Relaxed structures: Ti4Ta3NbC8

In Ti4Ta3NbC8, one C atom in 16 (site 4 of 4) was replaced by B, Si or S. All runs used one cell of 32 atoms, in which the atoms and the lattice relaxed.

Ti4Ta3NbC8 (P-1), relaxed in r2SCAN:
{"group": "P-1", "cell": {"a": 3.116, "b": 5.396, "c": 10.303, "alpha": 95.02, "beta": 98.67, "gamma": 90.01}, "sites": [["C", "2i", 0.0639, 0.1895, 0.1278], ["C", "2i", 0.1869, 0.5625, 0.3738], ["C", "2i", 0.3132, 0.9379, 0.6264], ["C", "2i", 0.4365, 0.3137, 0.873], ["Nb", "1d", 0.5, 0, 0], ["Ta", "1c", 0, 0.5, 0], ["Ta", "2i", 0.25, 0.2499, 0.5], ["Ti", "2i", 0.1248, 0.8752, 0.2497], ["Ti", "2i", 0.3751, 0.6252, 0.7502]]}

Ti4Ta3NbC8 (P-1), relaxed in PBEsol:
{"group": "P-1", "cell": {"a": 3.095, "b": 5.361, "c": 10.233, "alpha": 95.02, "beta": 98.67, "gamma": 90.0}, "sites": [["C", "2i", 0.0641, 0.1892, 0.1281], ["C", "2i", 0.1865, 0.5623, 0.373], ["C", "2i", 0.3135, 0.938, 0.6272], ["C", "2i", 0.4362, 0.3132, 0.8724], ["Nb", "1d", 0.5, 0, 0], ["Ta", "1c", 0, 0.5, 0], ["Ta", "2i", 0.25, 0.2499, 0.5], ["Ti", "2i", 0.1249, 0.8752, 0.2497], ["Ti", "2i", 0.375, 0.6252, 0.7502]]}

B substituting for C (site 4 of 4) in Ti4Ta3NbC8 (P-1), 1 in 16, relaxed in r2SCAN:
32
Lattice="0.0001 6.2449 -0.0012 0.4787 3.1235 -5.3876 -10.2002 -1.5613 0.0009" pbc="T T T"
C -5.933 3.128 -5.055
C -5.933 6.241 -5.056
Ti -2.127 3.123 -4.714
Ti -2.131 6.246 -4.711
B -8.499 1.562 -4.372
C -8.51 4.685 -4.364
Ta -4.747 1.562 -4.043
Ta -4.739 4.684 -4.047
C -0.975 4.688 -3.695
C -0.973 7.803 -3.696
Ti -7.341 3.146 -3.353
Ti -7.342 6.221 -3.354
C -3.546 3.121 -3.033
C -3.547 6.247 -3.032
Ta 0.225 3.123 -2.681
Ta -9.96 4.684 -2.692
C -6.171 1.561 -2.352
C -6.167 4.684 -2.358
Ti -2.372 1.557 -2.023
Ti -2.369 4.69 -2.023
C -8.756 -0.001 -1.689
C -8.756 3.124 -1.69
Ta -4.979 0.004 -1.344
Ta -4.979 3.118 -1.345
C -1.227 3.123 -1.023
C -1.218 6.245 -1.025
Ti -7.597 1.561 -0.672
Ti -7.577 4.683 -0.701
C -3.779 1.56 -0.334
C -3.784 4.685 -0.333
Nb -0.007 1.568 -0.003
Nb -0.008 4.678 -0.004

B substituting for C (site 4 of 4) in Ti4Ta3NbC8 (P-1), 1 in 16, relaxed in PBEsol:
32
Lattice="0.0001 6.2036 -0.0009 0.4756 3.1026 -5.3521 -10.1303 -1.551 0.0011" pbc="T T T"
C -5.902 3.106 -5.021
C -5.901 6.201 -5.022
Ti -2.112 3.102 -4.683
Ti -2.118 6.205 -4.679
B -8.435 1.551 -4.344
C -8.448 4.654 -4.337
Ta -4.715 1.552 -4.016
Ta -4.705 4.653 -4.021
C -0.972 4.657 -3.674
C -0.971 7.752 -3.674
Ti -7.287 3.128 -3.329
Ti -7.288 6.177 -3.329
C -3.514 3.1 -3.012
C -3.515 6.206 -3.011
Ta 0.221 3.102 -2.661
Ta -9.891 4.653 -2.674
C -6.138 1.551 -2.338
C -6.133 4.653 -2.343
Ti -2.357 1.546 -2.01
Ti -2.355 4.659 -2.01
C -8.691 0 -1.676
C -8.691 3.103 -1.676
Ta -4.944 0.005 -1.335
Ta -4.944 3.097 -1.336
C -1.221 3.102 -1.014
C -1.212 6.204 -1.016
Ti -7.545 1.551 -0.668
Ti -7.521 4.652 -0.699
C -3.745 1.55 -0.331
C -3.75 4.654 -0.33
Nb -0.011 1.561 -0.006
Nb -0.011 4.643 -0.006

Si substituting for C (site 4 of 4) in Ti4Ta3NbC8 (P-1), 1 in 16, relaxed in r2SCAN:
32
Lattice="0.0008 6.2934 0.0003 0.4847 3.1465 -5.4313 -10.2945 -1.5746 0.0028" pbc="T T T"
C -5.967 3.155 -5.097
C -5.966 6.283 -5.096
Ti -2.168 3.146 -4.754
Ti -2.174 6.294 -4.736
Si -8.509 1.573 -4.405
C -8.596 4.718 -4.393
Ta -4.756 4.718 -4.089
Ta -4.769 7.868 -4.073
C -1 4.727 -3.721
C -0.998 7.859 -3.721
Ti -7.328 3.257 -3.322
Ti -7.326 6.181 -3.322
C -3.583 3.14 -3.062
C -3.583 6.297 -3.057
Ta -10.05 4.718 -2.709
Ta 0.131 3.146 -2.644
C -6.209 1.572 -2.364
C -6.165 4.72 -2.371
Ti -2.416 1.556 -2.047
Ti -2.408 4.737 -2.045
C -8.847 -0.003 -1.705
C -8.847 3.147 -1.705
Ta -5.001 0.014 -1.345
Ta -5.001 3.131 -1.346
C -1.296 3.147 -1.036
C -1.247 6.293 -1.038
Ti -7.553 4.718 -0.798
Ti -7.674 1.572 -0.677
C -3.81 1.57 -0.334
C -3.823 4.723 -0.328
Nb -0.102 1.637 -0.042
Nb -0.096 4.656 -0.041

Si substituting for C (site 4 of 4) in Ti4Ta3NbC8 (P-1), 1 in 16, relaxed in PBEsol:
32
Lattice="0.0006 6.2516 0.0005 0.4812 3.1254 -5.3954 -10.2212 -1.5638 0.0028" pbc="T T T"
C -5.935 3.132 -5.062
C -5.935 6.243 -5.061
Ti -2.152 3.124 -4.722
Ti -2.16 6.253 -4.704
Si -8.44 1.562 -4.377
C -8.533 4.687 -4.367
Ta -4.721 4.687 -4.062
Ta -4.736 7.815 -4.046
C -0.996 4.696 -3.7
C -0.994 7.807 -3.699
Ti -7.271 3.24 -3.296
Ti -7.269 6.136 -3.296
C -3.549 3.12 -3.04
C -3.551 6.255 -3.035
Ta 0.241 6.251 -2.694
Ta 0.127 3.126 -2.624
C -6.176 1.561 -2.351
C -6.12 4.689 -2.355
Ti -2.401 1.546 -2.034
Ti -2.395 4.706 -2.032
C -8.78 -0.002 -1.691
C -8.78 3.125 -1.691
Ta -4.964 0.015 -1.336
Ta -4.964 3.11 -1.337
C -1.295 3.126 -1.027
C -1.24 6.252 -1.028
Ti -7.493 4.687 -0.798
Ti -7.619 1.562 -0.672
C -3.774 1.56 -0.331
C -3.789 4.692 -0.326
Nb -0.105 1.63 -0.044
Nb -0.1 4.621 -0.043

S substituting for C (site 4 of 4) in Ti4Ta3NbC8 (P-1), 1 in 16, relaxed in r2SCAN:
32
Lattice="-0.0001 6.2891 0.0009 0.4816 3.1438 -5.4235 -10.2776 -1.572 -0.0009" pbc="T T T"
C -5.966 3.145 -5.087
C -5.965 6.287 -5.085
Ti -2.147 3.143 -4.752
Ti -2.164 6.29 -4.745
S -8.533 1.571 -4.399
C -8.568 4.717 -4.383
Ta -4.767 1.573 -4.068
Ta -4.749 4.714 -4.074
C -0.987 4.718 -3.72
C -0.983 7.862 -3.72
Ti -7.326 3.264 -3.318
Ti -7.315 6.169 -3.32
C -3.577 3.138 -3.064
C -3.577 6.295 -3.054
Ta -10.032 4.719 -2.701
Ta 0.122 3.147 -2.601
C -6.206 1.571 -2.371
C -6.157 4.717 -2.366
Ti -2.407 1.575 -2.035
Ti -2.395 4.717 -2.033
C -8.825 -0.001 -1.705
C -8.825 3.146 -1.705
Ta -5.008 3.138 -1.35
Ta -4.989 0.004 -1.349
C -1.338 3.145 -1.048
C -1.229 6.289 -1.025
Ti -7.547 4.715 -0.801
Ti -7.66 1.571 -0.681
C -3.809 1.565 -0.334
C -3.816 4.724 -0.327
Nb -0.103 1.697 -0.064
Nb -0.095 4.591 -0.066

S substituting for C (site 4 of 4) in Ti4Ta3NbC8 (P-1), 1 in 16, relaxed in PBEsol:
32
Lattice="-0.0001 6.2462 0.0008 0.4787 3.1225 -5.3872 -10.2027 -1.5615 0.0002" pbc="T T T"
C -5.931 3.124 -5.053
C -5.931 6.244 -5.051
Ti -2.138 3.121 -4.717
Ti -2.148 6.247 -4.711
S -8.456 1.561 -4.369
C -8.511 4.684 -4.362
Ta -4.732 1.562 -4.04
Ta -4.716 4.683 -4.046
C -0.986 4.686 -3.698
C -0.983 7.807 -3.697
Ti -7.27 3.239 -3.294
Ti -7.26 6.13 -3.296
C -3.541 3.117 -3.04
C -3.542 6.252 -3.032
Ta -9.958 4.686 -2.688
Ta 0.127 3.125 -2.596
C -6.17 1.56 -2.356
C -6.113 4.685 -2.35
Ti -2.39 1.56 -2.022
Ti -2.38 4.687 -2.021
C -8.76 0.001 -1.69
C -8.76 3.122 -1.69
Ta -4.955 0.005 -1.34
Ta -4.967 3.117 -1.341
C -1.317 3.124 -1.033
C -1.227 6.246 -1.019
Ti -7.492 4.682 -0.795
Ti -7.605 1.561 -0.674
C -3.772 1.556 -0.331
C -3.78 4.69 -0.324
Nb -0.104 1.664 -0.059
Nb -0.094 4.581 -0.06
